Relaxed structures: Mo2Ru3Ni

Shear strain was applied to Mo2Ru3Ni between [11-20] and [1-100]. The strain is the decrease of the right angle between them, in hundredths of a radian. Only the atoms relaxed in the strained cells.

Mo2Ru3Ni (P3m1), relaxed in HISS (our DFT code):
{"group": "P3m1", "cell": {"a": 2.691, "c": 12.814}, "sites": [["Mo", "1c", "2/3", "1/3", 0.4137], ["Mo", "1c", "2/3", "1/3", 0.7595], ["Ni", "1a", 0, 0, 0.9211], ["Ru", "1a", 0, 0, 0.2391], ["Ru", "1a", 0, 0, 0.5871], ["Ru", "1c", "2/3", "1/3", 0.0795]]}

Mo2Ru3Ni (P3m1), relaxed in HSE06 (our DFT code):
{"group": "P3m1", "cell": {"a": 2.703, "c": 12.844}, "sites": [["Mo", "1c", "2/3", "1/3", 0.4142], ["Mo", "1c", "2/3", "1/3", 0.759], ["Ni", "1a", 0, 0, 0.9206], ["Ru", "1a", 0, 0, 0.2398], ["Ru", "1a", 0, 0, 0.5871], ["Ru", "1c", "2/3", "1/3", 0.0793]]}

Mo2Ru3Ni (P3m1), relaxed in LDA (SIESTA):
{"group": "P3m1", "cell": {"a": 2.696, "c": 12.754}, "sites": [["Mo", "1c", "2/3", "1/3", 0.4143], ["Mo", "1c", "2/3", "1/3", 0.7598], ["Ni", "1a", 0, 0, 0.92], ["Ru", "1a", 0, 0, 0.2404], ["Ru", "1a", 0, 0, 0.5879], ["Ru", "1c", "2/3", "1/3", 0.0776]]}

Mo2Ru3Ni (P3m1), +0.75% shear strain between [11-20] and [1-100], relaxed in r2SCAN (our DFT code):
6
Lattice="1.3692 2.3614 0 1.3516 -2.3512 0 0 0 -12.894" pbc="T T T"
Ni 0.003 0 -11.869
Mo 1.358 0.791 -9.789
Ru 2.72 0.01 -7.579
Mo 1.358 0.791 -5.338
Ru 0.007 0 -3.097
Ru 1.364 0.79 -1.01

Mo2Ru3Ni (P3m1), +0.75% shear strain between [11-20] and [1-100], relaxed in PBEsol (our DFT code):
6
Lattice="1.3626 2.35 0 1.345 -2.3398 0 0 0 -12.8339" pbc="T T T"
Ni 0.003 0 -11.808
Mo 1.352 0.787 -9.74
Ru 2.707 0.01 -7.541
Mo 1.352 0.787 -5.316
Ru 0.006 0 -3.089
Ru 1.357 0.787 -1.007

Mo2Ru3Ni (P3m1), +0.75% shear strain between [11-20] and [1-100], relaxed in r2SCAN+rVV10 (our DFT code):
6
Lattice="1.3656 2.3552 0 1.348 -2.345 0 0 0 -12.8598" pbc="T T T"
Ni 0.003 0 -11.838
Mo 1.354 0.789 -9.765
Ru 2.713 0.01 -7.559
Mo 1.355 0.789 -5.324
Ru 0.007 0 -3.089
Ru 1.361 0.788 -1.004

Mo2Ru3Ni (P3m1), +0.75% shear strain between [11-20] and [1-100], relaxed in HISS (our DFT code):
6
Lattice="1.3543 2.3357 0 1.3369 -2.3256 0 0 0 -12.8147" pbc="T T T"
Ni 0.005 0 -11.803
Mo 1.341 0.782 -9.732
Ru 2.688 0.01 -7.523
Mo 1.341 0.782 -5.302
Ru 0.01 0 -3.064
Ru 1.352 0.782 -1.019

Mo2Ru3Ni (P3m1), +0.75% shear strain between [11-20] and [1-100], relaxed in HSE06 (our DFT code):
6
Lattice="1.3602 2.3459 0 1.3427 -2.3357 0 0 0 -12.8438" pbc="T T T"
Ni 0.005 0 -11.823
Mo 1.348 0.785 -9.749
Ru 2.701 0.01 -7.541
Mo 1.348 0.786 -5.319
Ru 0.008 0 -3.08
Ru 1.356 0.785 -1.019

Mo2Ru3Ni (P3m1), +1.5% shear strain between [11-20] and [1-100], relaxed in r2SCAN (our DFT code):
6
Lattice="1.3781 2.3665 0 1.3427 -2.3461 0 0 0 -12.894" pbc="T T T"
Ni 0.007 -0.001 -11.869
Mo 1.355 0.796 -9.789
Ru 2.719 0.02 -7.579
Mo 1.356 0.796 -5.338
Ru 0.014 0 -3.097
Ru 1.368 0.795 -1.01

Mo2Ru3Ni (P3m1), +1.5% shear strain between [11-20] and [1-100], relaxed in PBEsol (our DFT code):
6
Lattice="1.3714 2.3551 0 1.3362 -2.3347 0 0 0 -12.8339" pbc="T T T"
Ni 0.007 -0.001 -11.808
Mo 1.35 0.792 -9.74
Ru 2.707 0.02 -7.541
Mo 1.35 0.792 -5.316
Ru 0.012 0 -3.089
Ru 1.361 0.791 -1.007

Mo2Ru3Ni (P3m1), +1.5% shear strain between [11-20] and [1-100], relaxed in r2SCAN+rVV10 (our DFT code):
6
Lattice="1.3744 2.3602 0 1.3392 -2.3399 0 0 0 -12.8598" pbc="T T T"
Ni 0.007 -0.001 -11.838
Mo 1.352 0.794 -9.765
Ru 2.712 0.02 -7.559
Mo 1.352 0.794 -5.324
Ru 0.013 0 -3.089
Ru 1.365 0.793 -1.005

Mo2Ru3Ni (P3m1), +2.25% shear strain between [11-20] and [1-100], relaxed in r2SCAN (our DFT code):
6
Lattice="1.3869 2.3716 0 1.3339 -2.341 0 0 0 -12.894" pbc="T T T"
Ni 0.011 -0.001 -11.869
Mo 1.353 0.801 -9.789
Ru 2.718 0.031 -7.578
Mo 1.354 0.802 -5.338
Ru 0.02 0 -3.098
Ru 1.372 0.8 -1.01

Mo2Ru3Ni (P3m1), +2.25% shear strain between [11-20] and [1-100], relaxed in PBEsol (our DFT code):
6
Lattice="1.3802 2.3601 0 1.3274 -2.3297 0 0 0 -12.8339" pbc="T T T"
Ni 0.01 -0.001 -11.808
Mo 1.348 0.797 -9.74
Ru 2.707 0.031 -7.541
Mo 1.349 0.798 -5.316
Ru 0.017 0 -3.089
Ru 1.364 0.796 -1.008

Mo2Ru3Ni (P3m1), +2.25% shear strain between [11-20] and [1-100], relaxed in r2SCAN+rVV10 (our DFT code):
6
Lattice="1.3833 2.3653 0 1.3304 -2.3348 0 0 0 -12.8598" pbc="T T T"
Ni 0.011 -0.001 -11.838
Mo 1.35 0.799 -9.765
Ru 2.712 0.031 -7.558
Mo 1.35 0.8 -5.324
Ru 0.019 0 -3.089
Ru 1.368 0.798 -1.005

Mo2Ru3Ni (P3m1), +2.25% shear strain between [11-20] and [1-100], relaxed in HISS (our DFT code):
6
Lattice="1.3718 2.3458 0 1.3194 -2.3155 0 0 0 -12.8147" pbc="T T T"
Ni 0.016 -0.001 -11.801
Mo 1.335 0.793 -9.73
Ru 2.682 0.03 -7.524
Mo 1.334 0.794 -5.302
Ru 0.026 -0.001 -3.066
Ru 1.362 0.791 -1.02

Mo2Ru3Ni (P3m1), +2.25% shear strain between [11-20] and [1-100], relaxed in HSE06 (our DFT code):
6
Lattice="1.3778 2.356 0 1.3251 -2.3256 0 0 0 -12.8438" pbc="T T T"
Ni 0.014 -0.001 -11.822
Mo 1.343 0.796 -9.748
Ru 2.696 0.03 -7.542
Mo 1.343 0.797 -5.319
Ru 0.022 0 -3.081
Ru 1.365 0.795 -1.02

Mo2Ru3Ni (P3m1), +2.25% shear strain between [11-20] and [1-100], relaxed in LDA (SIESTA):
6
Lattice="1.3741 2.3496 0 1.3216 -2.3193 0 0 0 -12.7547" pbc="T T T"
Ni 0.012 0 -11.734
Mo 1.343 0.793 -9.691
Ru 0 0 -7.499
Mo 1.343 0.794 -5.284
Ru 0.014 0 -3.067
Ru 1.357 0.793 -0.99
